Crystal record: Mg4BC (P-3m1)

This crystal was derived from Mg2B (P-3m1) by replacing 50% of the B by C in an ordered pattern, then rearranging the C and B atoms into a pattern of space group P-3m1.

We optimised the atoms and lattice with plane-wave r2SCAN in VASP, keeping the symmetry. For comparison we relaxed it with the machine-learned potential PET-OMat-S.

Computing times, on virtual CPUs of a shared Intel Xeon server
Method | k-points | One run
r2SCAN (VASP) | 13×13×2 | not given
r2SCAN (GPAW) | 13×13×2 | 2.4 min on 8 CPUs
r2SCAN+D3(BJ) (VASP) | 13×13×2 | not given
TM (VASP) | 13×13×2 | not given
HSE06 (VASP) | 12×12×2 | not given
HSE12s (VASP) | 12×12×2 | not given
PET-OMat-S | n/a | under 1 s on 1 CPU
One run is the wall time to compute the 12-atom cell from scratch, at fixed geometry with those k-points, plus any analysis of its bands, orbitals and charges, which differs between methods. HSE06 (VASP) takes its exact exchange from every second k-point along each axis.

The formation energy's elemental references include diamond-cubic C. The density of states is a broadened average over interpolated bands, and can be 20% or more from the value at the Fermi level itself.

Property | Method and value
Formation energy (eV/atom) | r2SCAN gives 0.055, PET-OMat-S gives 0.081
Volume per atom (Å³) | r2SCAN gives 14.67, PET-OMat-S gives 14.90
Bulk modulus (GPa) | PET-OMat-S gives 70
Density of states within 0.4 eV of E_F (states/eV per atom) | r2SCAN gives 0.27

It has no band gap in r2SCAN. It has none in HSE06 or HSE12s either.

At 0 K, PET-OMat-S finds no imaginary vibration in a supercell of 48 atoms. In r2SCAN it is unstable against its elements.

{"space_group": "P-3m1 (No. 164)", "abc_angstrom": [2.946, 2.946, 23.421], "angles": [90, 90, 120], "sites": [["C", "2d", 0.6667, 0.3333, 0.2496], ["B", "2d", 0.3333, 0.6667, 0.2508], ["Mg", "2c", 0, 0, 0.1698], ["Mg", "2c", 0, 0, 0.3307], ["Mg", "2d", 0.6667, 0.3333, 0.0569], ["Mg", "2d", 0.3333, 0.6667, 0.4429]]}